Relaxed structures: GeBi2Te4

Biaxial strain was applied to GeBi2Te4 in the (10-10) plane. Positive strain is tensile. The atoms and the rest of the lattice relaxed, so that the only stress is the imposed one.

GeBi2Te4 (R-3m), relaxed in r2SCAN+rVV10 (our DFT code):
{"group": "R-3m", "cell": {"a": 4.331, "c": 42.06}, "sites": [["Bi", "6c", 0, 0, 0.4223], ["Ge", "3a", 0, 0, 0], ["Te", "6c", 0, 0, 0.1304], ["Te", "6c", 0, 0, 0.2941]]}

GeBi2Te4 (R-3m), relaxed in vdW-DF-C09 (SIESTA):
{"group": "R-3m", "cell": {"a": 4.338, "c": 40.933}, "sites": [["Bi", "6c", 0, 0, 0.4245], ["Ge", "3a", 0, 0, 0], ["Te", "6c", 0, 0, 0.1347], ["Te", "6c", 0, 0, 0.293]]}

GeBi2Te4 (R-3m), -1% biaxial strain in the (10-10) plane, relaxed in r2SCAN+rVV10 (our DFT code):
{"group": "C2/m", "cell": {"a": 7.549, "b": 4.288, "c": 14.086, "beta": 99.83}, "sites": [["Bi", "4i", 0.0772, 0.5, 0.7316], ["Ge", "2a", 0, 0, 0], ["Te", "4i", 0.1311, 0, 0.394], ["Te", "4i", 0.2058, 0.5, 0.1183]]}

GeBi2Te4 (R-3m), -1% biaxial strain in the (10-10) plane, relaxed in rVV10 (our DFT code):
{"group": "C2/m", "cell": {"a": 7.734, "b": 4.387, "c": 14.043, "beta": 100.1}, "sites": [["Bi", "4i", 0.0757, 0.5, 0.7262], ["Ge", "2a", 0, 0, 0], ["Te", "4i", 0.1335, 0, 0.4013], ["Te", "4i", 0.2069, 0.5, 0.1217]]}

GeBi2Te4 (R-3m), -1% biaxial strain in the (10-10) plane, relaxed in vdW-DF-C09 (SIESTA):
{"group": "C2/m", "cell": {"a": 7.575, "b": 4.295, "c": 13.718, "beta": 100.11}, "sites": [["Bi", "4i", 0.0755, 0.5, 0.7258], ["Ge", "2a", 0, 0, 0], ["Te", "4i", 0.1352, 0, 0.4057], ["Te", "4i", 0.207, 0.5, 0.1215]]}

GeBi2Te4 (R-3m), +1% biaxial strain in the (10-10) plane, relaxed in r2SCAN+rVV10 (our DFT code):
{"group": "C2/m", "cell": {"a": 7.46, "b": 4.374, "c": 14.392, "beta": 100.4}, "sites": [["Bi", "4i", 0.0781, 0.5, 0.7348], ["Ge", "2a", 0, 0, 0], ["Te", "4i", 0.1298, 0, 0.3881], ["Te", "4i", 0.206, 0.5, 0.117]]}

GeBi2Te4 (R-3m), +1% biaxial strain in the (10-10) plane, relaxed in rVV10 (our DFT code):
{"group": "C2/m", "cell": {"a": 7.622, "b": 4.476, "c": 14.347, "beta": 100.63}, "sites": [["Bi", "4i", 0.0759, 0.5, 0.7283], ["Ge", "2a", 0, 0, 0], ["Te", "4i", 0.1325, 0, 0.3971], ["Te", "4i", 0.2072, 0.5, 0.1209]]}

GeBi2Te4 (R-3m), +1% biaxial strain in the (10-10) plane, relaxed in vdW-DF-C09 (SIESTA):
{"group": "C2/m", "cell": {"a": 7.455, "b": 4.382, "c": 14.021, "beta": 100.77}, "sites": [["Bi", "4i", 0.0755, 0.5, 0.7273], ["Ge", "2a", 0, 0, 0], ["Te", "4i", 0.1346, 0, 0.4022], ["Te", "4i", 0.207, 0.5, 0.1208]]}

GeBi2Te4 (R-3m), +2% biaxial strain in the (10-10) plane, relaxed in r2SCAN+rVV10 (our DFT code):
{"group": "C2/m", "cell": {"a": 7.421, "b": 4.417, "c": 14.55, "beta": 100.76}, "sites": [["Bi", "4i", 0.0775, 0.5, 0.7368], ["Ge", "2a", 0, 0, 0], ["Te", "4i", 0.1304, 0, 0.3848], ["Te", "4i", 0.2065, 0.5, 0.1162]]}

GeBi2Te4 (R-3m), +2% biaxial strain in the (10-10) plane, relaxed in rVV10 (our DFT code):
{"group": "C2/m", "cell": {"a": 7.573, "b": 4.52, "c": 14.502, "beta": 100.94}, "sites": [["Bi", "4i", 0.0757, 0.5, 0.7297], ["Ge", "2a", 0, 0, 0], ["Te", "4i", 0.1325, 0, 0.3944], ["Te", "4i", 0.2076, 0.5, 0.1202]]}

GeBi2Te4 (R-3m), +2% biaxial strain in the (10-10) plane, relaxed in vdW-DF-C09 (SIESTA):
{"group": "C2/m", "cell": {"a": 7.393, "b": 4.425, "c": 14.173, "beta": 101.11}, "sites": [["Bi", "4i", 0.0756, 0.5, 0.7286], ["Ge", "2a", 0, 0, 0], ["Te", "4i", 0.1339, 0, 0.3999], ["Te", "4i", 0.2072, 0.5, 0.1203]]}

GeBi2Te4 (R-3m), +2% biaxial strain in the (10-10) plane, other dimensions held, relaxed in r2SCAN+rVV10 (our DFT code):
{"group": "C2/m", "cell": {"a": 7.501, "b": 4.417, "c": 14.518, "beta": 99.92}, "sites": [["Bi", "4i", 0.0831, 0.5, 0.7377], ["Ge", "2a", 0, 0, 0], ["Te", "4i", 0.1222, 0, 0.3832], ["Te", "4i", 0.204, 0.5, 0.1158]]}

GeBi2Te4 (R-3m), +2% biaxial strain in the (10-10) plane, other dimensions held, relaxed in rVV10 (our DFT code):
{"group": "C2/m", "cell": {"a": 7.676, "b": 4.52, "c": 14.473, "beta": 100.18}, "sites": [["Bi", "4i", 0.0795, 0.5, 0.7304], ["Ge", "2a", 0, 0, 0], ["Te", "4i", 0.1266, 0, 0.3928], ["Te", "4i", 0.2059, 0.5, 0.12]]}

GeBi2Te4 (R-3m), +2% biaxial strain in the (10-10) plane, other dimensions held, relaxed in vdW-DF-C09 (SIESTA):
{"group": "C2/m", "cell": {"a": 7.514, "b": 4.425, "c": 14.138, "beta": 100.2}, "sites": [["Bi", "4i", 0.0793, 0.5, 0.7296], ["Ge", "2a", 0, 0, 0], ["Te", "4i", 0.1281, 0, 0.3977], ["Te", "4i", 0.2056, 0.5, 0.1199]]}
